Relaxed structures: CdTiO3

Biaxial strain was applied to CdTiO3 in the (010) plane. Positive strain is tensile. The atoms and the rest of the lattice relaxed, so that the only stress is the imposed one.

CdTiO3 (Pna21), relaxed in PBEsol (Quantum ESPRESSO):
{"group": "Pna2_1", "cell": {"a": 5.418, "b": 5.291, "c": 7.65}, "sites": [["Cd", "4a", 0.0398, 0.0102, 0.2547], ["O", "4a", 0.0294, 0.4072, 0.7447], ["O", "4a", 0.1928, 0.803, 0.543], ["O", "4a", 0.2144, 0.7956, 0.946], ["Ti", "4a", 0.0076, 0.4993, 0.5066]]}

CdTiO3 (Pna21), -0.75% biaxial strain in the (010) plane, relaxed in PBEsol (Quantum ESPRESSO):
{"group": "Pna2_1", "cell": {"a": 5.377, "b": 5.325, "c": 7.593}, "sites": [["Cd", "4a", 0.0386, 0.0077, 0.2532], ["O", "4a", 0.0291, 0.4084, 0.7463], ["O", "4a", 0.194, 0.8027, 0.5435], ["O", "4a", 0.2106, 0.7972, 0.9481], ["Ti", "4a", 0.007, 0.5003, 0.504]]}

CdTiO3 (Pna21), -1.5% biaxial strain in the (010) plane, relaxed in PBEsol (Quantum ESPRESSO):
{"group": "Pna2_1", "cell": {"a": 5.336, "b": 5.357, "c": 7.535}, "sites": [["Cd", "4a", 0.0375, 0.0058, 0.2514], ["O", "4a", 0.0286, 0.4087, 0.7477], ["O", "4a", 0.1965, 0.8018, 0.5446], ["O", "4a", 0.2065, 0.7985, 0.9502], ["Ti", "4a", 0.0057, 0.5009, 0.5012]]}

CdTiO3 (Pna21), -2.25% biaxial strain in the (010) plane, relaxed in PBEsol (Quantum ESPRESSO):
{"group": "Pna2_1", "cell": {"a": 5.295, "b": 5.391, "c": 7.478}, "sites": [["Cd", "4a", 0.0361, 0.0041, 0.2502], ["O", "4a", 0.028, 0.4084, 0.7485], ["O", "4a", 0.1985, 0.8007, 0.5452], ["O", "4a", 0.2037, 0.799, 0.9513], ["Ti", "4a", 0.0039, 0.5009, 0.4998]]}

CdTiO3 (Pna21), -2.25% biaxial strain in the (010) plane, relaxed in r2SCAN+rVV10 (VASP):
{"group": "Pna2_1", "cell": {"a": 5.304, "b": 5.413, "c": 7.452}, "sites": [["Cd", "4a", 0.0359, 0.0041, 0.249], ["O", "4a", 0.0269, 0.4083, 0.749], ["O", "4a", 0.2026, 0.7981, 0.5458], ["O", "4a", 0.2026, 0.7982, 0.9523], ["Ti", "4a", 0.0001, 0.5, 0.999]]}

CdTiO3 (Pna21), -2.25% biaxial strain in the (010) plane, other dimensions held, relaxed in PBEsol (Quantum ESPRESSO):
{"group": "Pna2_1", "cell": {"a": 5.295, "b": 5.291, "c": 7.478}, "sites": [["Cd", "4a", 0.0399, 0.0069, 0.2491], ["O", "4a", 0.0279, 0.408, 0.749], ["O", "4a", 0.2003, 0.8013, 0.5465], ["O", "4a", 0.2008, 0.8011, 0.9514], ["Ti", "4a", 0.0003, 0.5001, 0.4991]]}
